Relaxed structures: InGa3Se3S

The amount of Cl in InGa3Se3S was varied, by putting it in place of one Se atom (site 3 of 3) in cells of 32 and 16 atoms. In each cell the atoms and the lattice relaxed.

Cl substituting for Se (site 3 of 3) in InGa3Se3S (P3m1), 8.33% Cl, spin-polarized, relaxed in PBE+D3(BJ) (GPAW):
{"group": "P3m1", "cell": {"a": 7.602, "c": 16.01}, "sites": [["Cl", "1a", 0, 0, 0.8727], ["Ga", "1a", 0, 0, 0.3401], ["Ga", "1c", "2/3", "1/3", 0.6672], ["Ga", "1c", "2/3", "1/3", 0.8218], ["Ga", "3d", 0.0013, 0.5007, 0.3391], ["Ga", "3d", 0.1701, 0.3402, 0.6663], ["Ga", "3d", 0.1865, 0.373, 0.8181], ["In", "1a", 0, 0, 0.1768], ["In", "3d", 0.002, 0.501, 0.176], ["S", "1a", 0, 0, 0.6102], ["S", "3d", 0.5009, 0.0019, 0.6038], ["Se", "1c", "2/3", "1/3", 0.0889], ["Se", "1c", "2/3", "1/3", 0.4115], ["Se", "3d", 0.1659, 0.3319, 0.0873], ["Se", "3d", 0.1669, 0.3338, 0.4132], ["Se", "3d", 0.5022, 0.0044, 0.8998]]}

Cl substituting for Se (site 3 of 3) in InGa3Se3S (P3m1), 16.7% Cl, relaxed in PBE+D3(BJ) (GPAW):
16
Lattice="3.7852 -0.0152 0.0107 -1.9058 3.2708 -0.0103 0.0904 -0.0478 31.757" pbc="T T T"
Se 1.962 0.896 1.499
In 0.069 1.989 2.917
Ga 0.063 1.99 5.528
Se 1.951 0.9 6.72
S 1.941 3.071 9.601
Ga 0.033 2.002 10.673
Ga 2.296 0.696 12.653
Cl -1.682 2.995 14.131
Se 2.071 0.848 17.186
In 0.178 1.941 18.602
Ga 0.167 1.948 21.212
Se 2.055 0.858 22.408
S 0.177 1.94 25.494
Ga 2.067 0.848 26.517
Ga 2.059 0.852 28.973
Se 0.165 1.945 30.149
